Relaxed structures from a DFT study of interstitial N in LiNbO3 (R3c)

They can include metastable forms and reference structures, such as a clean host or a free molecule. Learned potentials proposed many of the starting structures, and made any amorphous part.

A periodic cell (Li38NNb38O114, charge +5), relaxed in r2SCAN:
191
Lattice="7.7065 10.3818 4.6279 12.8441 -1.4831 -4.6279 -5.1376 11.8649 -4.6279" pbc="T T T"
O 5.984 10.346 -7.79
O 8.423 8.944 -7.656
O 8.548 11.655 -7.724
Li 10.274 8.853 -6.926
Li 7.7 13.348 -6.911
Li 5.142 8.898 -6.593
Nb 10.259 14.807 -6.257
Nb 10.312 5.922 -6.207
Nb 2.562 10.409 -6.246
Nb 7.739 10.375 -6.248
O 6.81 5.774 -5.39
O 4.461 7.469 -5.368
O 9.638 7.486 -5.361
O 1.606 9.014 -5.383
O 6.721 9.019 -5.368
O 11.882 9.037 -5.359
O -0.872 10.198 -5.366
O 4.247 10.204 -5.367
O 9.373 10.212 -5.353
O 1.885 11.904 -5.354
O 7.011 11.902 -5.389
O 12.149 11.941 -5.366
O 4.116 13.495 -5.359
O 9.274 13.453 -5.364
O 11.931 14.641 -5.387
O 12.156 2.997 -5.339
O 9.288 4.586 -5.34
O 11.988 5.744 -5.341
O 6.8 14.642 -5.346
O 9.577 16.356 -5.334
O 11.865 17.855 -5.338
Li 12.854 16.246 -4.713
Li 10.268 3.023 -4.613
Li 2.566 7.386 -4.638
Li 7.737 7.425 -4.638
Li 12.872 7.41 -4.618
Li 0.014 11.856 -4.644
Li 5.119 11.882 -4.638
Li 10.27 11.858 -4.644
Li 7.668 16.276 -4.646
Nb 12.845 19.275 -4.597
Nb 5.142 8.895 -3.954
Nb -2.622 13.375 -3.975
Nb 12.901 13.38 -3.971
Nb 10.239 0.113 -3.921
Nb 7.695 4.447 -3.93
Nb 12.846 4.44 -3.906
Nb 0.009 8.908 -3.928
Nb 10.306 8.881 -3.909
Nb 7.715 13.337 -3.93
Nb 2.573 13.377 -3.908
Nb 10.198 17.7 -3.923
Nb 15.537 17.772 -3.919
O 13.683 17.826 -3.161
O 11.172 19.282 -3.163
O 5.85 1.511 -3.051
O 3.56 3.057 -3.064
O 13.847 3.063 -3.056
O 3.231 5.972 -3.053
O 13.859 8.666 -3.051
O 10.988 10.448 -3.066
O -1.609 11.977 -3.054
O 13.844 12.008 -3.068
O 0.875 13.187 -3.064
O 11.184 13.206 -3.05
O 16.285 13.171 -3.056
O -1.906 14.882 -3.07
O 8.372 14.881 -3.053
O 13.537 14.949 -3.096
O 0.983 16.559 -3.053
O 8.594 -0.153 -3.031
O 10.986 1.553 -3.003
O 8.708 3.108 -3.048
O 6.023 4.273 -3.04
O 11.177 4.276 -3.025
O 8.376 6.005 -3.047
O 13.578 5.961 -3.023
O 1.017 7.542 -3.044
O 11.324 7.54 -3.043
O 6.119 7.576 -2.996
O -1.655 8.703 -3.046
O 3.51 8.711 -2.996
O 8.63 8.708 -3.049
O 0.692 10.445 -3.038
O 5.796 10.401 -2.994
O 16.13 10.43 -3.035
O 3.56 12.01 -3.049
O 8.706 11.977 -3.039
O 6.026 13.143 -3.048
O 3.23 14.928 -3.043
O 6.125 16.433 -3.028
O 11.252 16.412 -3.03
O 16.411 16.404 -3.003
O 8.58 17.638 -3.001
O 3.466 17.67 -3.023
Li 5.128 5.944 -2.469
Li 2.591 10.384 -2.477
Li 7.707 10.365 -2.472
Li 7.747 1.498 -2.298
Li 0.001 5.91 -2.31
Li 10.304 5.937 -2.31
Li 12.88 10.346 -2.334
Li 5.131 14.839 -2.312
Li 15.422 14.834 -2.292
Li 0.022 14.87 -2.334
Li 10.24 14.861 -2.295
Li 7.714 19.27 -2.288
Li 15.519 5.922 -2.231
Nb 5.172 2.824 -1.707
Nb -0.134 11.908 -1.707
Nb 10.385 11.959 -1.705
Nb -0.075 2.944 -1.626
Nb 10.264 2.997 -1.582
Nb 2.515 7.394 -1.615
Nb 7.759 7.374 -1.617
Nb 12.906 7.357 -1.627
Nb 5.152 11.924 -1.617
Nb 15.41 11.887 -1.625
Nb 7.685 16.289 -1.583
Nb 12.827 16.288 -1.619
Nb 2.596 16.39 -1.625
Nb 5.169 20.75 -1.626
Li 5.142 8.897 -1.202
O 1.91 0.039 -0.76
O 1.645 2.727 -0.765
O 4.254 7.22 -0.777
O 7.039 8.967 -0.775
O 12.233 8.953 -0.761
O 4.135 10.505 -0.772
O 14.428 10.522 -0.76
O 1.546 15.01 -0.765
O 4.141 1.585 -0.734
O 6.789 2.798 -0.734
O 4.376 4.436 -0.74
O 9.585 4.539 -0.713
O 1.572 6.017 -0.733
O 6.71 6.098 -0.68
O 11.882 6.055 -0.715
O 9.423 7.243 -0.732
O 14.578 7.207 -0.735
O 1.932 8.94 -0.682
O 17.247 8.975 -0.706
O 9.39 10.462 -0.738
O 19.512 10.469 -0.734
O 6.782 11.656 -0.681
O 11.979 11.686 -0.738
O 17.088 11.705 -0.704
O 1.66 11.792 -0.74
O 4.431 13.428 -0.734
O 9.597 13.369 -0.727
O 14.728 13.416 -0.733
O 6.691 14.926 -0.713
O 11.874 14.955 -0.723
O 9.378 16.087 -0.736
O 4.23 16.155 -0.707
O 7.039 17.841 -0.713
O 1.887 17.911 -0.733
O 4.169 19.392 -0.705
O 1.725 20.62 -0.707
Li 15.357 8.922 -0.082
Li 2.44 4.378 -0.043
Li 7.702 4.473 0.015
Li 10.406 8.815 -0.038
Li 7.691 13.328 0.014
Li 12.843 13.355 -0.012
Li 2.579 13.501 -0.041
Li 5.201 17.769 0.023
Nb 4.981 5.739 0.484
Nb 7.957 10.336 0.483
Nb 2.487 10.616 0.481
Nb 10.289 5.932 0.718
Nb 12.847 10.315 0.658
Nb 5.134 14.835 0.72
Nb 10.251 14.813 0.72
O 5.75 7.792 1.469
O 3.882 8.924 1.468
N 5.142 8.898 1.46
O 13.889 8.985 1.537
O 5.796 9.976 1.469
O 3.459 5.785 1.596
O 10.978 7.493 1.568
O 8.678 8.996 1.596
O 11.186 10.187 1.558
O 8.29 11.843 1.578
O 6.089 13.441 1.605
O 8.581 14.607 1.585
O 5.828 16.36 1.603
Li 10.231 11.858 2.29
Li 7.667 7.504 2.397
Li 5.083 11.776 2.395
Li 7.762 10.414 4.542

A periodic cell (Li38NNb38O114, charge -2, atomic moments summing to 0.8 μB), relaxed in r2SCAN:
191
Lattice="7.7065 10.3818 4.6279 12.8441 -1.4831 -4.6279 -5.1376 11.8649 -4.6279" pbc="T T T"
Li 7.702 10.384 -9.244
O 8.382 8.951 -7.682
O 6.122 10.509 -7.686
O 8.599 11.682 -7.677
Li 5.12 8.904 -6.949
Li 10.263 8.896 -6.932
Li 7.713 13.344 -6.899
Nb 10.373 15.006 -6.413
Nb 10.255 5.938 -6.239
Nb 2.562 10.368 -6.231
Nb 7.686 10.377 -6.241
O 12.132 3.023 -5.362
O 9.255 4.569 -5.369
O 11.92 5.756 -5.365
O 4.438 7.473 -5.368
O 9.562 7.47 -5.37
O 1.568 9.007 -5.355
O 6.702 9.005 -5.37
O 11.839 8.983 -5.37
O -0.897 10.203 -5.36
O 4.241 10.204 -5.355
O 9.376 10.212 -5.369
O 1.871 11.909 -5.359
O 7.001 11.905 -5.372
O 4.13 13.454 -5.378
O 9.181 13.525 -5.388
O 9.598 16.423 -5.355
O 6.802 5.772 -5.348
O 12.174 11.823 -5.284
O 6.754 14.689 -5.323
O 11.841 18.063 -5.273
O 11.648 14.343 -5.031
Li 10.266 11.962 -4.671
Li 12.789 16.303 -4.744
Li 10.251 2.969 -4.624
Li 2.559 7.413 -4.607
Li 7.7 7.421 -4.602
Li 12.831 7.406 -4.614
Li -0.002 11.859 -4.609
Li 5.154 11.876 -4.608
Li 7.717 16.319 -4.625
Nb 7.816 13.361 -3.987
Nb 10.246 0.008 -3.938
Nb 12.829 4.437 -3.915
Nb 7.693 4.453 -3.92
Nb -0.015 8.885 -3.923
Nb 5.129 8.886 -3.924
Nb 10.254 8.918 -3.918
Nb 2.582 13.332 -3.918
Nb -2.571 13.356 -3.913
Nb 12.818 13.361 -3.892
Nb 10.25 17.796 -3.919
Nb 15.398 17.795 -3.935
O 1.165 16.341 -3.192
O 8.669 3.085 -3.055
O 11.133 4.277 -3.064
O 13.46 6.012 -3.06
O 0.981 7.53 -3.06
O 8.577 8.724 -3.065
O 13.742 8.725 -3.055
O 0.688 10.416 -3.058
O 3.564 11.952 -3.068
O 6.054 13.126 -3.063
O 6.134 16.436 -3.05
O 16.385 16.427 -3.058
O 8.584 -0.176 -3.043
O 5.821 1.536 -3.034
O 10.944 1.544 -3.045
O 3.555 3.093 -3.027
O 13.755 3.053 -3.019
O 6.017 4.274 -3.036
O 3.25 5.981 -3.036
O 8.379 5.989 -3.038
O 6.119 7.526 -3.049
O 11.239 7.541 -3.048
O -1.697 8.723 -3.046
O 3.446 8.709 -3.047
O 5.831 10.404 -3.043
O 10.956 10.404 -2.998
O 16.113 10.45 -3.047
O 13.863 11.928 -3.032
O -1.58 11.981 -3.047
O 8.728 11.979 -3.036
O 0.896 13.157 -3.04
O 16.291 13.182 -3.042
O 3.311 14.831 -3.032
O -1.857 14.874 -3.018
O 8.4 14.908 -3.031
O 13.546 14.889 -3.01
O 11.256 16.444 -3.04
O 3.494 17.647 -3.024
O 8.576 17.642 -3.031
O 13.729 17.625 -3.048
O 10.936 19.356 -3.037
O 11.217 13.091 -2.86
Li 7.701 1.475 -2.297
Li -0.015 5.941 -2.306
Li 10.259 5.937 -2.307
Li 15.318 6.056 -2.31
Li 2.576 10.381 -2.307
Li 7.716 10.379 -2.302
Li 12.847 10.384 -2.302
Li 0.065 14.838 -2.332
Li 5.174 14.804 -2.327
Li 10.287 14.805 -2.336
Li 15.408 14.833 -2.295
Li 7.691 19.279 -2.291
Li 5.136 5.941 -2.227
O -0.662 17.381 -1.929
Nb 2.527 16.31 -1.666
Nb -0.026 2.971 -1.616
Nb 5.148 2.962 -1.598
Nb 10.26 2.967 -1.607
Nb 2.572 7.414 -1.599
Nb 7.681 7.406 -1.584
Nb 12.814 7.439 -1.618
Nb 17.993 7.433 -1.635
Nb -0.006 11.838 -1.602
Nb 5.176 11.894 -1.645
Nb 10.265 11.855 -1.566
Nb 15.365 11.859 -1.614
Nb 7.701 16.308 -1.609
Nb 12.842 16.314 -1.615
Nb 5.128 20.759 -1.602
O 1.507 6.047 -0.798
O 4.247 7.221 -0.754
O 17.309 9.001 -0.754
O 4.153 10.518 -0.751
O 1.693 11.68 -0.757
O 4.226 16.103 -0.753
O 1.884 0.056 -0.721
O 4.141 1.6 -0.725
O 1.666 2.786 -0.732
O 6.823 2.764 -0.745
O 4.476 4.494 -0.701
O 9.562 4.516 -0.734
O 6.692 6.085 -0.714
O 11.846 6.054 -0.742
O 9.379 7.242 -0.731
O 14.486 7.26 -0.737
O 1.877 8.947 -0.73
O 7.009 8.966 -0.73
O 12.137 8.967 -0.723
O 9.267 10.456 -0.714
O 14.417 10.487 -0.703
O 19.564 10.508 -0.729
O 6.831 11.691 -0.732
O 11.94 11.665 -0.669
O 17.073 11.698 -0.738
O 4.45 13.394 -0.731
O 9.563 13.39 -0.685
O 14.704 13.407 -0.724
O 6.714 14.949 -0.736
O 1.514 14.98 -0.74
O 11.844 14.957 -0.725
O 9.377 16.141 -0.719
O 1.9 17.853 -0.749
O 7.004 17.853 -0.734
O 4.154 19.394 -0.721
O 1.69 20.587 -0.747
Li 2.553 4.449 -0.175
Li 7.672 4.465 -0.008
Li 5.143 8.871 0
Li 10.258 8.89 0.021
Li 15.422 8.89 0.007
Li 12.828 13.343 0.021
Li 2.54 13.362 0.007
Li 7.688 13.355 0.023
Li 5.114 17.774 -0.005
Nb 10.28 5.935 0.7
Nb 2.586 10.411 0.685
Nb 7.707 10.386 0.705
Nb 12.833 10.375 0.726
Nb 5.1 14.847 0.685
Nb 10.269 14.83 0.709
Nb 5.034 5.902 0.819
N 3.064 5.935 1.257
O 5.799 7.537 1.534
O 10.962 7.483 1.578
O 8.689 9.016 1.598
O 13.817 9.005 1.6
O 3.554 9.055 1.586
O 11.156 10.207 1.605
O 6.031 10.255 1.578
O 8.394 11.928 1.588
O 6.126 13.484 1.572
O 8.595 14.665 1.592
O 5.805 16.378 1.568
Li 7.679 7.419 2.288
Li 5.126 11.891 2.326
Li 10.269 11.867 2.34

A periodic cell (Li38NNb38O114, atomic moments summing to 0.8 μB), relaxed in r2SCAN:
191
Lattice="7.7065 10.3818 4.6279 12.8441 -1.4831 -4.6279 -5.1376 11.8649 -4.6279" pbc="T T T"
O 8.387 8.951 -7.687
O 6.105 10.513 -7.689
O 8.583 11.674 -7.695
Li 5.13 8.899 -6.939
Li 10.27 8.886 -6.943
Li 7.719 13.344 -6.931
Nb 10.306 14.872 -6.283
Nb 10.279 5.926 -6.247
Nb 2.562 10.377 -6.236
Nb 7.701 10.385 -6.249
O 12.158 3.02 -5.375
O 9.277 4.561 -5.386
O 6.804 5.753 -5.38
O 11.951 5.752 -5.369
O 4.443 7.472 -5.378
O 9.587 7.47 -5.385
O 1.576 9.011 -5.358
O 6.702 9.019 -5.387
O 11.845 9.007 -5.373
O -0.87 10.204 -5.364
O 4.241 10.21 -5.366
O 9.372 10.201 -5.371
O 1.87 11.919 -5.363
O 7.016 11.923 -5.378
O 12.155 11.919 -5.368
O 4.139 13.472 -5.368
O 9.274 13.486 -5.381
O 6.81 14.661 -5.362
O 11.961 14.653 -5.374
O 9.605 16.389 -5.363
O 11.835 17.979 -5.283
Li 7.699 7.414 -4.652
Li 12.846 16.334 -4.661
Li 12.841 -1.467 -4.618
Li 10.28 2.989 -4.625
Li 2.569 7.405 -4.617
Li 12.848 7.411 -4.631
Li 0.002 11.856 -4.611
Li 5.142 11.872 -4.626
Li 10.265 11.875 -4.644
Li 7.723 16.311 -4.63
Nb 10.256 0.034 -3.906
Nb 7.703 4.437 -3.947
Nb 12.843 4.444 -3.926
Nb 0.01 8.884 -3.917
Nb 5.129 8.904 -3.943
Nb 10.272 8.887 -3.936
Nb -2.574 13.328 -3.929
Nb 2.562 13.332 -3.93
Nb 12.833 13.349 -3.93
Nb 7.738 13.354 -3.949
Nb 10.256 17.798 -3.911
Nb 15.415 17.79 -3.925
O 5.822 1.526 -3.067
O 10.976 1.568 -3.053
O 3.546 3.054 -3.077
O 8.694 3.086 -3.055
O 13.804 3.068 -3.057
O 6.013 4.229 -3.102
O 11.16 4.279 -3.064
O 8.404 5.989 -3.102
O 13.541 5.987 -3.055
O 6.13 7.531 -3.101
O 11.26 7.526 -3.06
O -1.678 8.712 -3.059
O 3.461 8.711 -3.051
O 8.593 8.693 -3.066
O 13.716 8.728 -3.061
O 5.819 10.435 -3.057
O 10.949 10.431 -3.06
O 16.097 10.464 -3.066
O -1.582 11.958 -3.062
O 3.558 11.974 -3.061
O 8.698 11.972 -3.06
O 13.83 11.992 -3.057
O 0.882 13.159 -3.057
O 6.049 13.158 -3.061
O 11.161 13.167 -3.052
O 16.302 13.175 -3.061
O 3.257 14.866 -3.053
O 13.521 14.894 -3.064
O 1.003 16.378 -3.083
O 6.149 16.414 -3.06
O 16.403 16.426 -3.064
O 13.736 17.619 -3.064
O 8.589 -0.151 -3.02
O 3.257 5.974 -3.049
O 1.002 7.527 -3.041
O 0.688 10.426 -3.044
O -1.884 14.828 -3.036
O 8.401 14.888 -3.048
O 11.249 16.435 -3.043
O 3.518 17.551 -3.048
O 8.578 17.624 -3.042
O 10.944 19.351 -3.037
Li 5.177 5.913 -2.447
Li 15.472 5.884 -2.363
Li 7.701 1.491 -2.304
Li 0.007 5.923 -2.309
Li 10.271 5.927 -2.326
Li 2.571 10.375 -2.302
Li 7.703 10.362 -2.323
Li 12.835 10.388 -2.323
Li -0.003 14.807 -2.302
Li 5.15 14.817 -2.323
Li 10.274 14.825 -2.309
Li 15.404 14.83 -2.323
Li 7.706 19.277 -2.302
Nb 5.134 2.908 -1.657
Nb -0.015 2.955 -1.614
Nb 10.28 2.963 -1.618
Nb 2.59 7.404 -1.605
Nb 7.691 7.378 -1.647
Nb 12.857 7.413 -1.63
Nb -0.01 11.859 -1.615
Nb 5.146 11.875 -1.628
Nb 10.261 11.853 -1.622
Nb 15.417 11.867 -1.619
Nb 2.581 16.294 -1.618
Nb 7.703 16.305 -1.609
Nb 12.834 16.311 -1.624
Nb 5.173 20.777 -1.612
Nb 17.939 7.525 -1.481
O 6.689 5.891 -0.966
O 4.138 1.571 -0.757
O 6.795 2.772 -0.752
O 4.374 4.445 -0.771
O 9.601 4.51 -0.755
O 11.856 6.045 -0.756
O 7.01 8.95 -0.798
O 14.718 13.411 -0.764
O 1.903 17.867 -0.774
O 1.875 0.046 -0.749
O 1.664 2.764 -0.744
O 1.576 6.051 -0.742
O 4.276 7.248 -0.728
O 9.347 7.214 -0.735
O 14.5 7.253 -0.714
O 1.903 8.945 -0.726
O 12.147 8.951 -0.746
O 17.193 9.088 -0.721
O 4.131 10.519 -0.741
O 9.271 10.488 -0.74
O 14.411 10.506 -0.746
O 19.53 10.495 -0.744
O 1.663 11.692 -0.743
O 6.8 11.669 -0.724
O 11.942 11.679 -0.75
O 17.081 11.738 -0.722
O 4.454 13.409 -0.75
O 9.581 13.394 -0.743
O 1.579 14.945 -0.74
O 6.714 14.94 -0.737
O 11.844 14.949 -0.744
O 4.252 16.13 -0.737
O 9.38 16.128 -0.731
O 7.023 17.849 -0.732
O 4.156 19.409 -0.745
O 1.665 20.618 -0.72
Li 5.117 8.962 -0.063
Li 2.529 4.425 0.012
Li 7.75 4.408 -0.045
Li 10.264 8.881 -0.008
Li 15.371 8.922 0.035
Li 2.566 13.347 -0.001
Li 7.699 13.329 0.005
Li 12.838 13.342 -0.025
Li 5.142 17.798 0
Nb 5.177 5.78 0.54
Nb 10.309 5.916 0.684
Nb 7.702 10.339 0.692
Nb 2.562 10.393 0.704
Nb 12.835 10.363 0.673
Nb 5.136 14.828 0.699
Nb 10.269 14.819 0.696
O 6.56 7.225 1.141
O 3.414 5.627 1.52
O 10.965 7.465 1.571
O 8.732 9.019 1.573
O 13.83 9.018 1.573
O 3.516 9.073 1.65
O 6.017 10.104 1.584
O 11.168 10.202 1.572
O 8.354 11.888 1.575
O 6.123 13.457 1.572
O 8.595 14.633 1.575
O 5.827 16.366 1.571
N 5.431 7.374 1.806
Li 5.131 11.87 2.302
Li 10.247 11.853 2.307
Li 7.978 7.366 2.407

A periodic cell (Li38NNb38O114, charge +2, atomic moments summing to 0.8 μB), relaxed in r2SCAN:
191
Lattice="7.7065 10.3818 4.6279 12.8441 -1.4831 -4.6279 -5.1376 11.8649 -4.6279" pbc="T T T"
Li 7.694 10.421 -9.224
O 8.381 8.934 -7.671
O 6.126 10.487 -7.667
O 8.595 11.67 -7.668
Li 5.107 8.902 -6.908
Li 10.256 8.935 -6.911
Li 7.705 13.317 -6.902
Nb 9.983 5.927 -6.438
Nb 2.54 10.353 -6.205
Nb 7.687 10.376 -6.222
Nb 10.31 14.82 -6.204
O 11.988 5.64 -5.65
O 12.185 3.022 -5.374
O 9.308 4.554 -5.36
O 6.827 5.755 -5.373
O 9.617 7.446 -5.386
O 4.467 7.475 -5.368
O 9.371 10.182 -5.364
O -0.921 10.28 -5.393
O 1.88 11.913 -5.351
O 7.026 11.922 -5.353
O 12.166 11.941 -5.361
O 4.154 13.474 -5.357
O 6.827 14.654 -5.365
O 9.599 16.367 -5.362
O 1.554 8.992 -5.271
O 6.699 9.014 -5.339
O 11.838 9.081 -5.346
O 4.221 10.187 -5.344
O 9.299 13.463 -5.343
O 11.974 14.652 -5.342
O 11.871 17.907 -5.336
Li 2.645 7.407 -4.704
Li 10.301 2.962 -4.625
Li 7.695 7.421 -4.589
Li 5.138 11.858 -4.631
Li 10.271 11.851 -4.619
Li 0.004 11.966 -4.633
Li 7.712 16.31 -4.617
Li 12.841 16.285 -4.603
Li 12.978 7.665 -4.513
Nb -0.191 9.096 -4.081
Nb 15.311 17.892 -4.008
Nb 10.256 -0.007 -3.893
Nb 7.702 4.437 -3.916
Nb 12.902 4.376 -3.908
Nb 5.127 8.88 -3.913
Nb 10.278 8.899 -3.921
Nb -2.572 13.349 -3.907
Nb 2.588 13.345 -3.922
Nb 12.845 13.319 -3.906
Nb 7.721 13.354 -3.915
Nb 10.266 17.783 -3.911
O -1.814 8.748 -3.158
O 11.185 4.272 -3.095
O 8.387 5.99 -3.058
O 13.507 5.996 -3.106
O 11.299 7.537 -3.074
O 3.414 8.671 -3.068
O 8.598 8.699 -3.063
O -1.57 11.985 -3.053
O 0.899 13.164 -3.052
O 6.037 13.179 -3.053
O 16.267 16.38 -3.087
O 3.461 17.606 -3.057
O 13.71 17.634 -3.062
O 8.594 -0.196 -3.014
O 5.812 1.537 -3.039
O 10.969 1.532 -3.039
O 13.833 3.049 -3.007
O 3.562 3.111 -3.033
O 8.702 3.086 -3.043
O 6.028 4.27 -3.047
O 3.175 6.034 -3.045
O 6.113 7.525 -3.032
O 13.782 8.731 -3.044
O 0.662 10.428 -3.039
O 5.81 10.429 -3.039
O 10.953 10.434 -3.034
O 16.146 10.466 -3.026
O 3.565 11.969 -3.038
O 8.7 11.986 -3.04
O 13.84 11.967 -3.027
O 11.169 13.165 -3.035
O 16.281 13.163 -3.044
O -1.885 14.888 -3.035
O 3.256 14.881 -3.049
O 8.397 14.896 -3.032
O 13.505 14.889 -3.043
O 1.001 16.387 -3.041
O 6.134 16.443 -3.037
O 11.257 16.43 -3.029
O 8.59 17.618 -3.049
O 10.931 19.329 -3.023
O 0.626 7.551 -2.667
Li -0.184 5.707 -2.393
Li 10.292 5.927 -2.35
Li 7.683 19.253 -2.389
Li 7.706 1.474 -2.299
Li 5.156 5.907 -2.31
Li 15.4 5.913 -2.318
Li 2.564 10.346 -2.307
Li 7.718 10.365 -2.335
Li 12.848 10.363 -2.3
Li 15.301 14.742 -2.344
Li 0.008 14.814 -2.296
Li 5.135 14.844 -2.325
Li 10.279 14.825 -2.304
Nb 0.008 2.925 -1.597
Nb 5.148 2.967 -1.602
Nb 10.291 2.963 -1.616
Nb 2.682 7.389 -1.552
Nb 7.719 7.399 -1.603
Nb 12.853 7.395 -1.61
Nb 17.922 7.411 -1.621
Nb 15.421 11.85 -1.583
Nb 0.015 11.884 -1.612
Nb 5.142 11.873 -1.636
Nb 10.281 11.863 -1.6
Nb 2.564 16.304 -1.599
Nb 7.708 16.305 -1.603
Nb 12.849 16.3 -1.604
N -0.02 8.063 -1.536
O 14.537 7.214 -0.751
O 4.444 13.415 -0.752
O 4.247 16.126 -0.761
O 1.868 17.86 -0.757
O 4.137 19.391 -0.75
O 1.689 20.613 -0.751
O 1.869 0.056 -0.734
O 4.128 1.62 -0.733
O 1.679 2.786 -0.718
O 6.821 2.777 -0.732
O 4.473 4.523 -0.738
O 9.612 4.51 -0.747
O 6.744 6.039 -0.711
O 11.867 6.044 -0.735
O 1.646 6.059 -0.658
O 4.33 7.232 -0.715
O 9.4 7.24 -0.74
O 12.185 8.948 -0.741
O 17.296 8.945 -0.714
O 2.099 8.994 -0.701
O 7.033 8.955 -0.742
O 4.216 10.537 -0.686
O 9.289 10.5 -0.732
O 14.432 10.495 -0.704
O 19.548 10.489 -0.726
O 1.685 11.674 -0.718
O 6.838 11.706 -0.738
O 11.952 11.684 -0.722
O 17.095 11.684 -0.706
O 9.597 13.422 -0.73
O 14.736 13.413 -0.735
O 1.585 14.944 -0.71
O 6.719 14.957 -0.724
O 11.853 14.965 -0.705
O 9.376 16.164 -0.707
O 7.044 17.87 -0.716
Li 5.143 17.759 -0.112
Li 2.621 4.426 0.013
Li 7.733 4.431 0.003
Li 5.182 8.896 0.024
Li 10.294 8.896 -0.042
Li 15.402 8.878 0.036
Li 2.561 13.349 0.016
Li 12.844 13.341 0.013
Li 7.716 13.373 0.011
Nb 5.17 5.899 0.738
Nb 10.272 5.924 0.701
Nb 2.619 10.416 0.718
Nb 7.665 10.427 0.656
Nb 12.841 10.372 0.715
Nb 5.097 14.787 0.685
Nb 10.259 14.819 0.704
O 5.737 16.387 1.503
O 3.478 5.739 1.592
O 5.83 7.457 1.6
O 10.955 7.47 1.584
O 3.586 9.009 1.607
O 8.674 9.006 1.559
O 13.818 9.004 1.612
O 6.037 10.204 1.578
O 11.151 10.203 1.565
O 8.397 11.911 1.592
O 6.13 13.479 1.592
O 8.586 14.623 1.573
Li 7.683 7.377 2.27
Li 10.298 11.877 2.324
Li 5.159 11.875 2.353
Nb 10.126 8.918 2.923
